Relaxed structures: Ge2Si

Biaxial strain was applied to Ge2Si in the (0001) plane. Positive strain is tensile. Indices refer to the conventional cell of the ordered crystal (P3m1). On the cubic axes of the simpler crystal in which Si and Ge aren't told apart, (0001) is of the type {111}. The atoms and the rest of the lattice relaxed, so that the only stress is the imposed one.

Ge2Si (P3m1), relaxed in PBEsol (Quantum ESPRESSO):
{"group": "P3m1", "cell": {"a": 3.948, "c": 9.665}, "sites": [["Ge", "1a", 0, 0, 0.6707], ["Ge", "1b", "1/3", "2/3", 0.9998], ["Ge", "1c", "2/3", "1/3", 0.3293], ["Ge", "1c", "2/3", "1/3", 0.5833], ["Si", "1a", 0, 0, 0.9184], ["Si", "1b", "1/3", "2/3", 0.2484]]}

Ge2Si (P3m1), relaxed in LDA (GPAW):
{"group": "P3m1", "cell": {"a": 3.926, "c": 9.609}, "sites": [["Ge", "1a", 0, 0, 0.6703], ["Ge", "1b", "1/3", "2/3", 0.9999], ["Ge", "1c", "2/3", "1/3", 0.3297], ["Ge", "1c", "2/3", "1/3", 0.5833], ["Si", "1a", 0, 0, 0.9183], ["Si", "1b", "1/3", "2/3", 0.2486]]}

Ge2Si (P3m1), -0.75% biaxial strain in the (0001) plane, relaxed in r2SCAN (VASP):
{"group": "P3m1", "cell": {"a": 3.921, "c": 9.697}, "sites": [["Ge", "1a", 0, 0, 0.6711], ["Ge", "1b", "1/3", "2/3", 0.0003], ["Ge", "1c", "2/3", "1/3", 0.3299], ["Ge", "1c", "2/3", "1/3", 0.5828], ["Si", "1a", 0, 0, 0.9179], ["Si", "1b", "1/3", "2/3", 0.2481]]}

Ge2Si (P3m1), -0.75% biaxial strain in the (0001) plane, relaxed in PBEsol (Quantum ESPRESSO):
{"group": "P3m1", "cell": {"a": 3.919, "c": 9.693}, "sites": [["Ge", "1a", 0, 0, 0.6712], ["Ge", "1b", "1/3", "2/3", 0.0003], ["Ge", "1c", "2/3", "1/3", 0.3298], ["Ge", "1c", "2/3", "1/3", 0.5828], ["Si", "1a", 0, 0, 0.918], ["Si", "1b", "1/3", "2/3", 0.248]]}

Ge2Si (P3m1), -0.75% biaxial strain in the (0001) plane, relaxed in LDA (GPAW):
{"group": "P3m1", "cell": {"a": 3.897, "c": 9.639}, "sites": [["Ge", "1a", 0, 0, 0.6708], ["Ge", "1b", "1/3", "2/3", 0.0003], ["Ge", "1c", "2/3", "1/3", 0.3302], ["Ge", "1c", "2/3", "1/3", 0.5827], ["Si", "1a", 0, 0, 0.9178], ["Si", "1b", "1/3", "2/3", 0.2482]]}

Ge2Si (P3m1), -1.5% biaxial strain in the (0001) plane, relaxed in r2SCAN (VASP):
{"group": "P3m1", "cell": {"a": 3.891, "c": 9.723}, "sites": [["Ge", "1a", 0, 0, 0.6715], ["Ge", "1b", "1/3", "2/3", 0.0007], ["Ge", "1c", "2/3", "1/3", 0.3303], ["Ge", "1c", "2/3", "1/3", 0.5823], ["Si", "1a", 0, 0, 0.9175], ["Si", "1b", "1/3", "2/3", 0.2476]]}

Ge2Si (P3m1), -1.5% biaxial strain in the (0001) plane, relaxed in PBEsol (Quantum ESPRESSO):
{"group": "P3m1", "cell": {"a": 3.889, "c": 9.722}, "sites": [["Ge", "1a", 0, 0, 0.6717], ["Ge", "1b", "1/3", "2/3", 0.0008], ["Ge", "1c", "2/3", "1/3", 0.3303], ["Ge", "1c", "2/3", "1/3", 0.5822], ["Si", "1a", 0, 0, 0.9176], ["Si", "1b", "1/3", "2/3", 0.2475]]}

Ge2Si (P3m1), -1.5% biaxial strain in the (0001) plane, relaxed in LDA (GPAW):
{"group": "P3m1", "cell": {"a": 3.867, "c": 9.67}, "sites": [["Ge", "1a", 0, 0, 0.6713], ["Ge", "1b", "1/3", "2/3", 0.0008], ["Ge", "1c", "2/3", "1/3", 0.3306], ["Ge", "1c", "2/3", "1/3", 0.5822], ["Si", "1a", 0, 0, 0.9173], ["Si", "1b", "1/3", "2/3", 0.2477]]}

Ge2Si (P3m1), -2.25% biaxial strain in the (0001) plane, relaxed in r2SCAN (VASP):
{"group": "P3m1", "cell": {"a": 3.861, "c": 9.75}, "sites": [["Ge", "1a", 0, 0, 0.672], ["Ge", "1b", "1/3", "2/3", 0.0012], ["Ge", "1c", "2/3", "1/3", 0.3307], ["Ge", "1c", "2/3", "1/3", 0.5818], ["Si", "1a", 0, 0, 0.9171], ["Si", "1b", "1/3", "2/3", 0.2472]]}

Ge2Si (P3m1), -2.25% biaxial strain in the (0001) plane, relaxed in PBEsol (Quantum ESPRESSO):
{"group": "P3m1", "cell": {"a": 3.859, "c": 9.753}, "sites": [["Ge", "1a", 0, 0, 0.6722], ["Ge", "1b", "1/3", "2/3", 0.0013], ["Ge", "1c", "2/3", "1/3", 0.3308], ["Ge", "1c", "2/3", "1/3", 0.5816], ["Si", "1a", 0, 0, 0.9171], ["Si", "1b", "1/3", "2/3", 0.247]]}

Ge2Si (P3m1), -2.25% biaxial strain in the (0001) plane, relaxed in LDA (GPAW):
{"group": "P3m1", "cell": {"a": 3.838, "c": 9.702}, "sites": [["Ge", "1a", 0, 0, 0.6718], ["Ge", "1b", "1/3", "2/3", 0.0014], ["Ge", "1c", "2/3", "1/3", 0.3312], ["Ge", "1c", "2/3", "1/3", 0.5816], ["Si", "1a", 0, 0, 0.9168], ["Si", "1b", "1/3", "2/3", 0.2472]]}

Ge2Si (P3m1), -2.25% biaxial strain in the (0001) plane, other dimensions held, relaxed in r2SCAN (VASP):
{"group": "P3m1", "cell": {"a": 3.861, "c": 9.673}, "sites": [["Ge", "1a", 0, 0, 0.6717], ["Ge", "1b", "1/3", "2/3", 0.0009], ["Ge", "1c", "2/3", "1/3", 0.3305], ["Ge", "1c", "2/3", "1/3", 0.5821], ["Si", "1a", 0, 0, 0.9174], ["Si", "1b", "1/3", "2/3", 0.2475]]}

Ge2Si (P3m1), -2.25% biaxial strain in the (0001) plane, other dimensions held, relaxed in PBEsol (Quantum ESPRESSO):
{"group": "P3m1", "cell": {"a": 3.859, "c": 9.665}, "sites": [["Ge", "1a", 0, 0, 0.6718], ["Ge", "1b", "1/3", "2/3", 0.0009], ["Ge", "1c", "2/3", "1/3", 0.3304], ["Ge", "1c", "2/3", "1/3", 0.582], ["Si", "1a", 0, 0, 0.9175], ["Si", "1b", "1/3", "2/3", 0.2474]]}

Ge2Si (P3m1), -2.25% biaxial strain in the (0001) plane, other dimensions held, relaxed in LDA (GPAW):
{"group": "P3m1", "cell": {"a": 3.838, "c": 9.609}, "sites": [["Ge", "1a", 0, 0, 0.6714], ["Ge", "1b", "1/3", "2/3", 0.001], ["Ge", "1c", "2/3", "1/3", 0.3308], ["Ge", "1c", "2/3", "1/3", 0.582], ["Si", "1a", 0, 0, 0.9173], ["Si", "1b", "1/3", "2/3", 0.2476]]}
